Relaxed structures from a DFT study of Hf on C's site in SiC (F-43m); neutral, Hf relaxed off the site, like an interstitial beside a vacancy

They can include metastable forms, forms that only their symmetry keeps from distorting, and reference structures, such as a clean host or a free molecule. Many lattices were held, and may come from another functional.

A supercell with the defect (31 C, 1 Hf and 32 Si atoms), relaxed in r2SCAN:
64
Lattice="0 8.7081 0 -8.7081 0 0 0 0 8.7081" pbc="T T T"
Si -4.314 0.013 0.014
Si -4.31 4.397 0.005
Si -6.544 6.491 0.014
Si -2.22 6.487 0.005
Hf -7.013 0.482 0.483
C -3.253 1.096 1.097
C -1.072 3.25 1.077
C -5.35 3.364 1.136
C -7.627 5.43 1.097
C -3.261 5.439 1.11
C -1.187 7.528 1.136
C -5.419 7.596 1.127
Si -8.589 2.058 2.059
Si -4.331 2.19 2.191
Si -2.153 4.331 2.172
Si -6.526 4.358 2.208
Si -4.345 6.522 2.21
Si -0.013 6.508 2.191
Si -2.181 8.703 2.208
Si -6.32 8.497 2.604
C -1.072 1.076 3.25
C -7.607 3.25 3.25
C -3.246 3.267 3.267
C -5.438 5.44 3.289
C -1.089 5.424 3.267
C -3.262 7.616 3.289
C -5.35 1.136 3.365
C -7.666 7.528 3.365
Si -2.153 2.172 4.331
Si -8.702 4.331 4.331
Si -4.31 0.004 4.398
Si -6.526 2.207 4.359
Si -4.34 4.35 4.351
Si -6.535 6.487 4.398
Si -2.173 6.518 4.351
Si -0.03 8.703 4.359
C -7.627 1.096 5.431
C -3.261 1.109 5.439
C -5.438 3.288 5.44
C -1.089 3.267 5.424
C -7.64 5.439 5.439
C -3.267 5.445 5.446
C -1.11 7.616 5.44
C -5.443 7.62 5.458
Si -6.544 0.013 6.492
Si -2.22 0.004 6.488
Si -4.345 2.21 6.523
Si -0.013 2.19 6.509
Si -6.535 4.397 6.488
Si -2.173 4.35 6.518
Si -4.357 6.534 6.535
Si -0.032 6.522 6.523
C -1.187 1.135 7.528
C -7.666 3.364 7.528
C -5.419 1.127 7.597
C -3.262 3.288 7.616
C -1.11 5.44 7.616
C -5.443 5.458 7.621
C -7.657 7.596 7.597
C -3.28 7.62 7.621
Si -6.32 2.604 8.498
Si -0.426 8.497 8.498
Si -2.181 2.207 8.704
Si -0.03 4.358 8.704

A supercell with the defect (107 C, 1 Hf and 108 Si atoms), relaxed in r2SCAN:
216
Lattice="0 13.0622 0 -13.0622 0 0 0 0 13.0622" pbc="T T T"
Si -8.663 0.017 0.015
Si -6.517 6.551 -0.001
Si -8.705 8.711 0.01
Si -4.374 8.694 -0.001
Si -10.901 10.838 0.014
Si -6.534 10.883 0.01
Hf -11.372 0.478 0.486
C -7.607 1.102 1.101
C -3.263 1.083 1.082
C -1.071 3.248 1.063
C -5.437 3.271 1.09
C -9.687 3.381 1.128
C -11.969 5.44 1.083
C -3.261 5.437 1.087
C -7.582 5.482 1.094
C -9.796 7.621 1.092
C -5.44 7.617 1.093
C -1.095 7.614 1.09
C -11.987 9.783 1.101
C -7.618 9.794 1.103
C -3.306 9.759 1.094
C -1.203 11.863 1.131
C -9.775 11.951 1.13
C -5.445 11.973 1.092
Si -12.944 2.057 2.058
Si -6.519 -0.001 2.191
Si -8.679 2.197 2.194
Si -4.347 2.177 2.176
Si -2.154 4.331 2.162
Si -10.876 4.371 2.197
Si -6.516 4.366 2.181
Si -8.698 6.541 2.183
Si -4.348 6.525 2.176
Si 0 6.524 2.176
Si -10.884 8.696 2.191
Si -6.525 8.702 2.186
Si -2.189 8.693 2.181
Si -8.698 10.875 2.216
Si -4.364 10.875 2.183
Si -0.02 10.856 2.196
Si -2.194 13.053 2.197
Si -10.672 12.849 2.62
C -1.073 1.064 3.249
C -11.95 3.248 3.247
C -5.437 1.091 3.271
C -7.6 3.279 3.278
C -3.253 3.258 3.257
C -5.431 5.443 3.27
C -1.081 5.43 3.257
C -9.786 5.459 3.277
C -11.977 7.614 3.271
C -7.612 7.619 3.275
C -3.266 7.608 3.27
C -9.794 9.773 3.286
C -5.443 9.788 3.275
C -1.103 9.777 3.279
C -7.597 11.97 3.286
C -3.282 11.963 3.277
C -9.686 1.132 3.377
C -12.017 11.863 3.379
Si -2.155 2.162 4.331
Si -13.048 4.331 4.33
Si -4.34 4.349 4.348
Si -2.172 6.517 4.348
Si -10.876 2.199 4.37
Si -6.516 2.183 4.364
Si -8.701 4.363 4.362
Si -10.882 6.533 4.363
Si -6.522 6.529 4.357
Si -8.7 8.696 4.368
Si -4.352 8.699 4.357
Si -0.005 8.693 4.365
Si -10.881 10.819 4.416
Si -6.519 10.877 4.368
Si -2.186 10.878 4.362
Si -8.643 13.058 4.416
Si -4.357 13.059 4.363
Si -0.021 13.053 4.37
C -11.969 1.083 5.439
C -3.261 1.087 5.437
C -5.431 3.271 5.442
C -1.081 3.258 5.429
C -11.973 5.437 5.437
C -7.612 5.448 5.447
C -3.261 5.438 5.437
C -5.441 7.617 5.446
C -1.094 7.608 5.442
C -3.271 9.788 5.447
C -7.583 1.095 5.482
C -9.786 3.278 5.458
C -9.794 7.619 5.455
C -11.98 9.759 5.482
C -7.617 9.794 5.453
C -9.788 11.964 5.459
C -5.442 11.97 5.454
C -1.101 11.963 5.458
Si -8.698 2.184 6.54
Si -4.348 2.178 6.524
Si 0 2.177 6.523
Si -2.172 4.349 6.517
Si -10.882 4.364 6.532
Si -6.522 4.358 6.528
Si -8.702 6.534 6.533
Si -4.351 6.528 6.527
Si 0 6.525 6.524
Si -6.529 8.706 6.535
Si -2.181 8.699 6.528
Si -8.703 10.88 6.547
Si -4.358 10.879 6.534
Si -0.007 10.875 6.54
Si -10.883 13.061 6.535
Si -2.187 13.059 6.533
Si -6.517 0 6.55
Si -10.885 8.694 6.55
C -9.796 1.092 7.621
C -5.441 1.094 7.617
C -1.095 1.091 7.613
C -11.976 3.271 7.613
C -7.612 3.276 7.619
C -3.266 3.271 7.607
C -5.441 5.447 7.617
C -1.094 5.443 7.607
C -9.794 5.455 7.618
C -11.979 7.617 7.616
C -7.62 7.624 7.624
C -3.27 7.617 7.617
C -9.799 9.797 7.63
C -5.448 9.796 7.624
C -1.099 9.788 7.619
C -11.978 11.973 7.621
C -7.62 11.975 7.63
C -3.278 11.97 7.618
Si -8.705 0.011 8.71
Si -4.374 0 8.693
Si -0.015 -0.001 8.695
Si -10.884 2.192 8.695
Si -6.525 2.186 8.701
Si -2.188 2.183 8.692
Si -8.699 4.368 8.695
Si -4.352 4.358 8.698
Si -0.005 4.366 8.692
Si -6.529 6.536 8.705
Si -2.181 6.529 8.698
Si -10.885 6.551 8.693
Si -8.708 8.713 8.712
Si -4.359 8.706 8.705
Si -0.01 8.702 8.701
Si -10.896 10.883 8.71
Si -6.536 10.885 8.712
Si -2.192 10.877 8.695
C -11.987 1.102 9.783
C -7.618 1.103 9.794
C -3.306 1.095 9.759
C -9.794 3.286 9.774
C -5.443 3.276 9.788
C -1.102 3.279 9.776
C -3.271 5.448 9.788
C -11.98 5.482 9.758
C -7.617 5.453 9.793
C -9.799 7.631 9.796
C -5.448 7.624 9.796
C -1.099 7.619 9.788
C -11.989 9.794 9.794
C -7.627 9.804 9.803
C -3.277 9.794 9.793
C -9.801 11.978 9.803
C -5.454 11.975 9.796
C -1.11 11.97 9.773
Si -10.901 0.017 10.839
Si -10.881 4.418 10.819
Si -2.24 13.058 10.819
Si -6.534 0.011 10.881
Si -8.699 2.216 10.875
Si -4.364 2.184 10.874
Si -0.018 2.197 10.855
Si -6.519 4.368 10.875
Si -2.186 4.363 10.877
Si -8.703 6.549 10.879
Si -4.357 6.534 10.878
Si -0.007 6.541 10.874
Si -10.896 8.711 10.881
Si -6.536 8.713 10.884
Si -2.192 8.696 10.876
Si -8.715 10.892 10.891
Si -4.371 10.88 10.879
Si -0.04 10.875 10.874
C -1.201 1.132 11.863
C -12.014 3.381 11.863
C -9.777 1.132 11.953
C -5.445 1.092 11.972
C -7.598 3.286 11.97
C -3.282 3.278 11.962
C -9.787 5.461 11.963
C -5.442 5.455 11.97
C -1.101 5.459 11.962
C -11.978 7.621 11.972
C -7.62 7.631 11.975
C -3.279 7.619 11.97
C -9.801 9.803 11.977
C -5.454 9.797 11.975
C -1.109 9.773 11.97
C -12.016 11.951 11.951
C -7.627 11.978 11.977
C -3.283 11.964 11.964
Si -0.444 12.849 12.848
Si -10.679 2.613 12.855
Si -6.519 2.192 13.06
Si -2.194 2.199 13.052
Si -8.643 4.418 13.057
Si -4.356 4.364 13.058
Si -0.021 4.371 13.052
Si -10.883 6.536 13.059
Si -2.187 6.533 13.058
Si -0.015 8.696 13.06
Si -2.24 10.819 13.057
Si -4.359 13.061 13.059

A supercell with the defect (31 C, 1 Hf and 32 Si atoms), relaxed in HSE06 with r2SCAN's correction to the forces for the k-mesh:
64
Lattice="0 8.6873 0 -8.6873 0 0 0 0 8.6873" pbc="T T T"
Si -4.306 0.014 0.011
Si -4.3 4.389 0.003
Si -6.53 6.478 0.011
Si -2.217 6.473 0.003
Hf -6.992 0.476 0.474
C -3.248 1.093 1.093
C -1.07 3.239 1.074
C -5.339 3.357 1.133
C -7.612 5.417 1.093
C -3.256 5.426 1.108
C -1.188 7.509 1.132
C -5.412 7.58 1.128
Si -8.564 2.049 2.045
Si -4.322 2.186 2.183
Si -6.512 4.349 2.199
Si -2.148 4.32 2.164
Si -4.336 6.508 2.202
Si -0.013 6.494 2.182
Si -2.176 8.684 2.199
Si -6.309 8.482 2.597
C -1.07 1.075 3.238
C -7.593 3.239 3.238
C -3.241 3.258 3.258
C -5.429 5.427 3.28
C -1.09 5.41 3.258
C -3.258 7.598 3.28
C -5.34 1.133 3.358
C -7.651 7.509 3.356
Si -6.512 2.203 4.345
Si -2.148 2.168 4.316
Si -8.683 4.32 4.316
Si -4.331 4.341 4.337
Si -2.169 6.504 4.337
Si -0.031 8.684 4.345
Si -4.3 0.007 4.386
Si -6.521 6.473 4.385
C -7.612 1.093 5.417
C -3.256 1.108 5.425
C -5.429 3.28 5.427
C -1.09 3.258 5.41
C -7.626 5.426 5.425
C -3.263 5.432 5.432
C -5.434 7.603 5.444
C -1.111 7.598 5.427
Si -6.53 0.014 6.474
Si -2.217 0.007 6.468
Si -4.336 2.207 6.504
Si -0.014 2.186 6.491
Si -2.169 4.341 6.5
Si -6.522 4.389 6.469
Si -4.348 6.52 6.516
Si -0.034 6.508 6.504
C -1.189 1.133 7.508
C -7.652 3.357 7.508
C -5.412 1.128 7.581
C -3.258 3.28 7.598
C -5.434 5.444 7.602
C -1.111 5.427 7.598
C -7.647 7.581 7.581
C -3.275 7.603 7.602
Si -6.306 2.604 8.475
Si -0.428 8.483 8.478
Si -2.177 2.203 8.681
Si -0.031 4.349 8.68

A supercell with the defect (31 C, 1 Hf and 32 Si atoms), relaxed in PBEsol with r2SCAN's correction to the forces for the k-mesh:
64
Lattice="0 8.7165 0 -8.7165 0 0 0 0 8.7165" pbc="T T T"
Si -4.318 0.016 0.014
Si -4.315 4.403 0.003
Si -6.552 6.499 0.014
Si -2.222 6.496 0.003
Hf -7.003 0.463 0.465
C -3.256 1.097 1.099
C -1.069 3.247 1.083
C -5.358 3.364 1.143
C -7.637 5.433 1.099
C -3.267 5.445 1.115
C -1.187 7.535 1.143
C -5.431 7.609 1.131
Si -8.585 2.049 2.048
Si -4.334 2.193 2.191
Si -2.153 4.334 2.174
Si -6.534 4.363 2.211
Si -4.35 6.531 2.214
Si -0.012 6.515 2.191
Si -2.182 8.715 2.211
Si -6.318 8.499 2.616
C -1.069 1.081 3.249
C -7.621 3.247 3.249
C -3.251 3.27 3.272
C -5.447 5.445 3.293
C -1.092 5.429 3.272
C -3.268 7.624 3.293
C -5.358 1.141 3.366
C -7.68 7.535 3.366
Si -2.153 2.176 4.332
Si -8.712 4.334 4.332
Si -4.315 0.005 4.402
Si -6.534 2.213 4.361
Si -4.345 4.356 4.354
Si -6.541 6.496 4.402
Si -2.175 6.526 4.354
Si -0.032 8.715 4.361
C -7.637 1.097 5.435
C -3.267 1.113 5.446
C -5.447 3.291 5.447
C -1.092 3.27 5.431
C -7.652 5.445 5.446
C -1.114 7.624 5.447
C -3.273 5.451 5.452
C -5.452 7.629 5.464
Si -6.552 0.016 6.497
Si -2.222 0.005 6.494
Si -4.35 2.216 6.529
Si -0.012 2.193 6.513
Si -6.541 4.403 6.494
Si -2.175 4.356 6.524
Si -4.361 6.542 6.541
Si -0.035 6.531 6.529
C -1.187 1.141 7.537
C -7.68 3.364 7.537
C -5.431 1.129 7.611
C -3.268 3.291 7.626
C -1.114 5.445 7.626
C -5.452 5.463 7.631
C -7.668 7.609 7.611
C -3.285 7.629 7.631
Si -6.318 2.618 8.497
Si -0.437 8.499 8.497
Si -2.182 2.213 8.713
Si -0.032 4.363 8.713
